Trigonal CoAuAg2 from first principles

CoAuAg2 was modelled from PtAuAg2 (R3m) by replacing Pt by Co.

The DFT code relaxed the cell in PBEsol, with the DFT code's soft PAW datasets, plane waves to 420 eV, Gaussian smearing of 0.1 eV. A copy was also relaxed with the hybrid HSE06, the machine-learned potential MACE-MPA-0 and r2SCAN.

Computing times, on virtual CPUs of a shared AMD EPYC server
Method | k-points | One run
PBEsol | 14×14×14 | 2.3 min on 1 CPU
r2SCAN | 14×14×14 | 2.6 min on 1 CPU
HSE06 | 11×11×11 | 74 s on 16 CPUs
HSEsol | 11×11×11 | 66 s on 16 CPUs
MACE-MPA-0 | n/a | under 1 s on 1 CPU
PBEsol+DMFT (w2dynamics) | 14×14×14 | not given
One run is the wall time to compute the 4-atom cell from scratch, at fixed geometry with those k-points, plus any analysis of its bands, orbitals and charges, which differs between methods. DMFT's k-points and times are for primitive cells, which can have fewer atoms, and one run covers its bands and all the iterations of its loop.

A machine-learned potential finds that this structure, once disturbed, distorts and gains at least 11 meV per atom. HSE06 tends to make a metal's bands too wide and its moments too large, so a GGA is often nearer to measurement. The density of states is a broadened average over interpolated bands, and can be 20% or more from the value at the Fermi level itself. Bulk CoAuAg2 was computed with parallel spins. At its relaxed geometry under PBEsol, the lower of two antiparallel starts ends within 15 meV per magnetic atom, so the true order is left open.

The crystal is trigonal (R3m). Its primitive cell in extended XYZ format, in Å:
4
Lattice="1.398 2.4214 0 -1.398 2.4214 0 0 -1.6143 9.0629" pbc="T T T"
Ag 0 3.229 2.115
Ag 0 1.614 4.503
Co 0 3.229 9.038
Au 0 0 6.928

Property | PBEsol | HSE06 | MACE-MPA-0 | r2SCAN
Formation energy (eV/atom) | 0.215 | 0.019 | 0.223 | 0.188
Spin moment per atom (μB) | 0.43 | 0.49 | n/a | 0.51
Volume per atom (Å³) | 15.34 | 16.63 | 16.41 | 16.01
Bulk modulus (GPa) | n/a | n/a | 109 | n/a
Density of states at E_F (states/eV per atom) | 0.80 | 0.28 | n/a | 0.47
Highest phonon at Γ (cm⁻¹) | 228 | n/a | 186 | 198

It has no band gap in PBEsol, and the states at the Fermi level are mainly Co d. It has none in HSE06 or HSEsol either. Dynamical mean-field theory (PBEsol+DMFT in w2dynamics; U = 7.3 eV and J = 0.88 eV on Co d) describes the paramagnet at 600 K. Such results depend on U and J. The paramagnet is a bad metal, in which d electrons of Co scatter too strongly to form quasiparticles, so it has no mass enhancement. It has unscreened d moments of up to 1.7 μB.

At 0 K, PBEsol finds no imaginary vibration at the zone centre, though MACE-MPA-0 finds it unstable, with imaginary vibration in a supercell of 64 atoms (down to 97i cm⁻¹). In PBEsol it is unstable against its elements.